Relaxed structures: TaNbCo4

One point defect at a time was put into TaNbCo4: Co vacancy; Co-on-Nb antisite. The perfect cell has 24 atoms. Its lattice was held, and the atoms relaxed.

A neutral Co-on-Nb antisite in TaNbCo4 (F-43m), 24-atom cell, spin-polarized, relaxed in PBEsol (Quantum ESPRESSO):
{"group": "P-43m", "cell": {"a": 6.636}, "sites": [["Co", "1a", 0, 0, 0], ["Co", "4e", 0.3767, 0.3767, 0.3767], ["Co", "12i", 0.1259, 0.1259, 0.3742], ["Nb", "3c", 0, 0.5, 0.5], ["Ta", "4e", 0.2341, 0.2341, 0.7659]]}
